Relaxed structures: Ba3Ca

One point defect at a time was put into Ba3Ca: Ca vacancy; Ba vacancy (next to 4 Ba and 4 Ca); Ca interstitial. The perfect cell has 32 atoms. Its lattice was held, and the atoms relaxed.

Ba3Ca (Fm-3m), relaxed in PBEsol:
{"group": "Fm-3m", "cell": {"a": 9.468}, "sites": [["Ba", "4a", 0, 0, 0], ["Ba", "8c", 0.25, 0.25, 0.25], ["Ca", "4b", 0, 0, 0.5]]}

A neutral Ca vacancy in Ba3Ca (Fm-3m), 32-atom cell, relaxed in PBEsol:
{"group": "Fm-3m", "cell": {"a": 18.935}, "sites": [["Ba", "8c", 0.25, 0.25, 0.25], ["Ba", "24e", 0, 0, 0.2377], ["Ba", "32f", 0.1214, 0.1214, 0.3786], ["Ba", "32f", 0.1282, 0.1282, 0.1282], ["Ca", "4a", 0, 0, 0], ["Ca", "24d", 0, 0.25, 0.25]]}

A neutral Ba vacancy (next to 4 Ba and 4 Ca) in Ba3Ca (Fm-3m), 32-atom cell, relaxed in PBEsol:
{"group": "F-43m", "cell": {"a": 18.935}, "sites": [["Ba", "4b", 0, 0, 0.5], ["Ba", "4c", 0.25, 0.25, 0.25], ["Ba", "4d", 0.25, 0.25, 0.75], ["Ba", "16e", 0.0915, 0.0915, 0.9085], ["Ba", "16e", 0.128, 0.128, 0.372], ["Ba", "24f", 0, 0, 0.262], ["Ba", "24g", 0.0106, 0.25, 0.75], ["Ca", "16e", 0.1211, 0.1211, 0.6211], ["Ca", "16e", 0.1289, 0.1289, 0.1289]]}

A neutral Ca interstitial in Ba3Ca (Fm-3m), 32-atom cell, relaxed in PBEsol:
{"group": "C2/m", "cell": {"a": 23.191, "b": 13.389, "c": 13.389, "beta": 125.26}, "sites": [["Ba", "4i", 0.1194, 0.5, 0.8817], ["Ba", "4i", 0.1224, 0.5, 0.3765], ["Ba", "4i", 0.1263, 0, 0.8733], ["Ba", "4i", 0.1533, 0, 0.3468], ["Ba", "4i", 0.2349, 0.5, 0.7622], ["Ba", "4i", 0.2482, 0, 0.7388], ["Ba", "8j", 0.0043, 0.2449, 0.2499], ["Ba", "8j", 0.1222, 0.2474, 0.625], ["Ba", "8j", 0.1278, 0.2503, 0.1232], ["Ca", "2a", 0, 0, 0], ["Ca", "2b", 0, 0.5, 0], ["Ca", "2d", 0, 0.5, 0.5], ["Ca", "4e", 0.25, 0.25, 0], ["Ca", "4f", 0.25, 0.25, 0.5], ["Ca", "4i", 0.0471, 0, 0.4479]]}
